Relaxed structures: URuGa5

In URuGa5, every Ga atom was replaced by Al, In or Sn. Each began in the structure of URuGa5, and the atoms and the lattice relaxed within its symmetry.

URuGa5 (P4/mmm), spin-polarized, not the ground state, relaxed in GAM (VASP) (doubtful):
{"group": "P4/mmm", "cell": {"a": 4.379, "c": 6.817}, "sites": [["Ga", "1c", 0.5, 0.5, 0], ["Ga", "4i", 0, 0.5, 0.301], ["Ru", "1b", 0, 0, 0.5], ["U", "1a", 0, 0, 0]]}

URuAl5 (P4/mmm), spin-polarized, not the ground state, relaxed in GAM (VASP) (doubtful):
{"group": "P4/mmm", "cell": {"a": 4.294, "c": 6.851}, "sites": [["Al", "1c", 0.5, 0.5, 0], ["Al", "4i", 0, 0.5, 0.3024], ["Ru", "1b", 0, 0, 0.5], ["U", "1a", 0, 0, 0]]}

URuAl5 (P4/mmm), spin-polarized, not the ground state, relaxed in r2SCAN (VASP) (doubtful):
{"group": "P4/mmm", "cell": {"a": 4.305, "c": 6.854}, "sites": [["Al", "1c", 0.5, 0.5, 0], ["Al", "4i", 0, 0.5, 0.3064], ["Ru", "1b", 0, 0, 0.5], ["U", "1a", 0, 0, 0]]}

URuIn5 (P4/mmm), spin-polarized, not the ground state, relaxed in r2SCAN (VASP):
{"group": "P4/mmm", "cell": {"a": 4.668, "c": 7.441}, "sites": [["In", "1c", 0.5, 0.5, 0], ["In", "4i", 0, 0.5, 0.3033], ["Ru", "1b", 0, 0, 0.5], ["U", "1a", 0, 0, 0]]}

URuSn5 (P4/mmm), spin-polarized, relaxed in GAM (VASP) (doubtful):
{"group": "P4/mmm", "cell": {"a": 4.612, "c": 7.658}, "sites": [["Ru", "1b", 0, 0, 0.5], ["Sn", "1c", 0.5, 0.5, 0], ["Sn", "4i", 0, 0.5, 0.2986], ["U", "1a", 0, 0, 0]]}

URuSn5 (P4/mmm), spin-polarized, relaxed in r2SCAN (VASP):
{"group": "P4/mmm", "cell": {"a": 4.625, "c": 7.66}, "sites": [["Ru", "1b", 0, 0, 0.5], ["Sn", "1c", 0.5, 0.5, 0], ["Sn", "4i", 0, 0.5, 0.3038], ["U", "1a", 0, 0, 0]]}
